Relaxed structures: Ta8Hg

In Ta8Hg, every Ta atom was replaced by Ti or W. Each began in the structure of Ta8Hg, and the atoms and the lattice relaxed within its symmetry.

Ta8Hg (I4/mmm), relaxed in LDA (VASP):
{"group": "I4/mmm", "cell": {"a": 9.646, "c": 3.393}, "sites": [["Hg", "2a", 0, 0, 0], ["Ta", "8h", 0.1703, 0.1703, 0.5], ["Ta", "8i", 0, 0.3329, 0]]}

Ta8Hg (I4/mmm), relaxed in r2SCAN+SOC (our DFT code):
{"group": "I4/mmm", "cell": {"a": 9.728, "c": 3.459}, "sites": [["Hg", "2a", 0, 0, 0], ["Ta", "8h", 0.1699, 0.1699, 0.5], ["Ta", "8i", 0, 0.3333, 0]]}

Ta8Hg (I4/mmm), relaxed in HSE12s (our DFT code):
{"group": "I4/mmm", "cell": {"a": 9.741, "c": 3.468}, "sites": [["Hg", "2a", 0, 0, 0], ["Ta", "8h", 0.1705, 0.1705, 0.5], ["Ta", "8i", 0, 0.3339, 0]]}

Ti8Hg (I4/mmm), relaxed in PBEsol (our DFT code):
{"group": "I4/mmm", "cell": {"a": 8.81, "c": 3.923}, "sites": [["Hg", "2a", 0, 0, 0], ["Ti", "8h", 0.1717, 0.1717, 0.5], ["Ti", "8i", 0, 0.3385, 0]]}

Ti8Hg (I4/mmm), relaxed in r2SCAN+SOC (our DFT code):
{"group": "I4/mmm", "cell": {"a": 8.833, "c": 4.028}, "sites": [["Hg", "2a", 0, 0, 0], ["Ti", "8h", 0.1712, 0.1712, 0.5], ["Ti", "8i", 0, 0.3387, 0]]}

Ti8Hg (I4/mmm), relaxed in HSE06 (our DFT code):
{"group": "I4/mmm", "cell": {"a": 8.774, "c": 4.091}, "sites": [["Hg", "2a", 0, 0, 0], ["Ti", "8h", 0.173, 0.173, 0.5], ["Ti", "8i", 0, 0.341, 0]]}

Ti8Hg (I4/mmm), relaxed in HSE12s (our DFT code):
{"group": "I4/mmm", "cell": {"a": 8.767, "c": 4.098}, "sites": [["Hg", "2a", 0, 0, 0], ["Ti", "8h", 0.173, 0.173, 0.5], ["Ti", "8i", 0, 0.3412, 0]]}

W8Hg (I4/mmm), relaxed in PBEsol (our DFT code):
{"group": "I4/mmm", "cell": {"a": 9.579, "c": 3.165}, "sites": [["Hg", "2a", 0, 0, 0], ["W", "8h", 0.1735, 0.1735, 0.5], ["W", "8i", 0, 0.3342, 0]]}

W8Hg (I4/mmm), relaxed in LDA (VASP):
{"group": "I4/mmm", "cell": {"a": 9.528, "c": 3.144}, "sites": [["Hg", "2a", 0, 0, 0], ["W", "8h", 0.1741, 0.1741, 0.5], ["W", "8i", 0, 0.3344, 0]]}

W8Hg (I4/mmm), relaxed in r2SCAN+SOC (our DFT code):
{"group": "I4/mmm", "cell": {"a": 9.619, "c": 3.186}, "sites": [["Hg", "2a", 0, 0, 0], ["W", "8h", 0.1733, 0.1733, 0.5], ["W", "8i", 0, 0.3343, 0]]}

W8Hg (I4/mmm), relaxed in HSE06 (our DFT code):
{"group": "I4/mmm", "cell": {"a": 9.611, "c": 3.175}, "sites": [["Hg", "2a", 0, 0, 0], ["W", "8h", 0.174, 0.174, 0.5], ["W", "8i", 0, 0.3347, 0]]}

W8Hg (I4/mmm), relaxed in HSE12s (our DFT code):
{"group": "I4/mmm", "cell": {"a": 9.602, "c": 3.17}, "sites": [["Hg", "2a", 0, 0, 0], ["W", "8h", 0.1742, 0.1742, 0.5], ["W", "8i", 0, 0.3347, 0]]}

W8Hg (I4/mmm), held on the lattice of Ta8Hg, relaxed in r2SCAN (our DFT code):
{"group": "I4/mmm", "cell": {"a": 9.745, "c": 3.455}, "sites": [["Hg", "2a", 0, 0, 0], ["W", "8h", 0.176, 0.176, 0.5], ["W", "8i", 0, 0.3362, 0]]}

W8Hg (I4/mmm), held on the lattice of Ta8Hg, relaxed in PBEsol (our DFT code):
{"group": "I4/mmm", "cell": {"a": 9.696, "c": 3.419}, "sites": [["Hg", "2a", 0, 0, 0], ["W", "8h", 0.1755, 0.1755, 0.5], ["W", "8i", 0, 0.336, 0]]}

W8Hg (I4/mmm), held on the lattice of Ta8Hg, relaxed in r2SCAN+SOC (our DFT code):
{"group": "I4/mmm", "cell": {"a": 9.729, "c": 3.458}, "sites": [["Hg", "2a", 0, 0, 0], ["W", "8h", 0.1753, 0.1753, 0.5], ["W", "8i", 0, 0.3356, 0]]}

W8Hg (I4/mmm), held on the lattice of Ta8Hg, relaxed in HSE06 (our DFT code):
{"group": "I4/mmm", "cell": {"a": 9.741, "c": 3.467}, "sites": [["Hg", "2a", 0, 0, 0], ["W", "8h", 0.1764, 0.1764, 0.5], ["W", "8i", 0, 0.3367, 0]]}

W8Hg (I4/mmm), held on the lattice of Ta8Hg, relaxed in HSE12s (our DFT code):
{"group": "I4/mmm", "cell": {"a": 9.74, "c": 3.469}, "sites": [["Hg", "2a", 0, 0, 0], ["W", "8h", 0.1767, 0.1767, 0.5], ["W", "8i", 0, 0.3367, 0]]}
